Relaxed structures: HfTi3AlN3

The amount of O in HfTi3AlN3 was varied, by putting it in place of one N atom (site 1 of 4) in cells of 48 and 16 atoms. In each cell the atoms and the lattice relaxed.

O substituting for N (site 1 of 4) in HfTi3AlN3 (P-3m1), 5.56% O, relaxed in LDA (VASP):
{"group": "P31m", "cell": {"a": 5.19, "c": 23.483}, "sites": [["Al", "1a", 0, 0, 0.7426], ["Al", "2b", "1/3", "2/3", 0.7427], ["Al", "3c", 0, 0.6649, 0.2575], ["Hf", "3c", 0, 0.3327, 0.8428], ["Hf", "3c", 0, 0.3354, 0.1581], ["N", "1a", 0, 0, 0.3974], ["N", "2b", "1/3", "2/3", 0.1016], ["N", "2b", "1/3", "2/3", 0.3975], ["N", "3c", 0, 0.333, 0.0004], ["N", "3c", 0, 0.3332, 0.5001], ["N", "3c", 0, 0.6666, 0.6027], ["N", "3c", 0, 0.6669, 0.8981], ["O", "1a", 0, 0, 0.0999], ["Ti", "1a", 0, 0, 0.5525], ["Ti", "1a", 0, 0, 0.9487], ["Ti", "2b", "1/3", "2/3", 0.5523], ["Ti", "2b", "1/3", "2/3", 0.9467], ["Ti", "3c", 0, 0.3331, 0.3506], ["Ti", "3c", 0, 0.3334, 0.6495], ["Ti", "3c", 0, 0.6498, 0.0513], ["Ti", "3c", 0, 0.6671, 0.4478]]}

O substituting for N (site 1 of 4) in HfTi3AlN3 (P-3m1), 16.7% O, relaxed in LDA (VASP):
16
Lattice="0 1.4896 -2.5801 0 1.4896 2.5801 23.7235 0 0" pbc="T T T"
O 2.39 1.49 -0.86
N 9.464 1.49 -0.86
Ti 13.108 1.49 -0.86
Al 17.601 1.49 -0.86
Ti 22.473 1.49 -0.86
Hf 3.85 0 0
Ti 8.363 0 0
N 11.881 0 0
Ti 15.399 0 0
Hf 19.944 0 0
N 23.693 0 0
Ti 1.09 1.49 0.86
Al 6.16 1.49 0.86
Ti 10.656 1.49 0.86
N 14.301 1.49 0.86
N 21.277 1.49 0.86
